Relaxed structures: CuScO2

Films of CuScO2 with (11-20) faces were cut to different thicknesses. Each has the bulk's composition, and bare surfaces. The in-plane lattice was held at the bulk's, and all atoms relaxed.

The (11-20) surface of CuScO2 (P63/mmc), 4.8 Å film, relaxed in PBEsol (VASP):
24
Lattice="11.3198 0 0 0 5.5555 0 0 0 16.2075" pbc="T T F"
O 6.681 1.07 6.568
O 10.299 1.07 6.568
Sc 0 2.778 6.621
Sc 5.66 2.778 6.621
O 1.021 4.485 6.568
O 4.639 4.485 6.568
Cu 8.49 1.115 6.694
Cu 2.83 4.44 6.694
Sc 0 0 8.104
Sc 5.66 0 8.104
O 1.029 1.875 8.104
O 4.631 1.875 8.104
Cu 2.83 2.123 8.104
Cu 8.49 3.432 8.104
O 6.689 3.68 8.104
O 10.291 3.68 8.104
Cu 8.49 1.115 9.513
Cu 2.83 4.44 9.513
O 6.681 1.07 9.64
O 10.299 1.07 9.64
Sc 0 2.778 9.587
Sc 5.66 2.778 9.587
O 1.021 4.485 9.64
O 4.639 4.485 9.64

The (11-20) surface of CuScO2 (P63/mmc), 6.4 Å film, relaxed in PBEsol (VASP):
32
Lattice="11.3198 0 0 0 5.5555 0 0 0 17.8113" pbc="T T F"
O 6.688 1.08 6.528
O 10.292 1.08 6.528
O 1.028 4.475 6.528
O 4.632 4.475 6.528
Cu 8.49 1.095 6.686
Sc 0 2.778 6.747
Sc 5.66 2.778 6.747
Cu 2.83 4.461 6.686
Sc 0 0 7.91
Sc 5.66 0 7.91
O 1.02 1.839 8.153
O 4.64 1.839 8.153
O 6.679 3.716 8.153
O 10.3 3.716 8.153
Cu 2.83 1.887 8.268
Cu 8.49 3.668 8.268
Cu 8.49 0.891 9.543
Cu 2.83 4.665 9.543
O 6.679 0.939 9.658
O 10.3 0.939 9.658
O 1.02 4.617 9.658
O 4.64 4.617 9.658
Sc 0 2.778 9.901
Sc 5.66 2.778 9.901
Sc 0 0 11.064
Sc 5.66 0 11.064
Cu 2.83 1.683 11.125
Cu 8.49 3.873 11.125
O 1.028 1.697 11.283
O 4.632 1.697 11.283
O 6.688 3.858 11.283
O 10.292 3.858 11.283

The (11-20) surface of CuScO2 (P63/mmc), 8.0 Å film, relaxed in PBEsol (VASP):
40
Lattice="11.3198 0 0 0 5.5555 0 0 0 19.415" pbc="T T F"
O 6.688 1.072 6.565
O 10.291 1.072 6.565
O 1.028 4.483 6.565
O 4.631 4.483 6.565
Cu 8.49 1.114 6.697
Sc 0 2.778 6.668
Sc 5.66 2.778 6.668
Cu 2.83 4.441 6.697
Sc 0 0 8.01
Sc 5.66 0 8.01
O 1.026 1.86 8.106
O 4.634 1.86 8.106
O 6.686 3.696 8.106
O 10.294 3.696 8.106
Cu 2.83 2.032 8.218
Cu 8.49 3.523 8.218
O 6.66 0.927 9.708
O 10.32 0.927 9.708
Cu 8.49 1.02 9.708
Sc 0 2.778 9.708
Sc 5.66 2.778 9.708
Cu 2.83 4.535 9.708
O 1 4.629 9.708
O 4.66 4.629 9.708
Cu 2.83 2.032 11.197
Cu 8.49 3.523 11.197
O 1.026 1.86 11.309
O 4.634 1.86 11.309
O 6.686 3.696 11.309
O 10.294 3.696 11.309
Sc 0 0 11.405
Sc 5.66 0 11.405
Cu 8.49 1.114 12.718
Sc 0 2.778 12.747
Sc 5.66 2.778 12.747
Cu 2.83 4.441 12.718
O 6.688 1.072 12.85
O 10.291 1.072 12.85
O 1.028 4.483 12.85
O 4.631 4.483 12.85
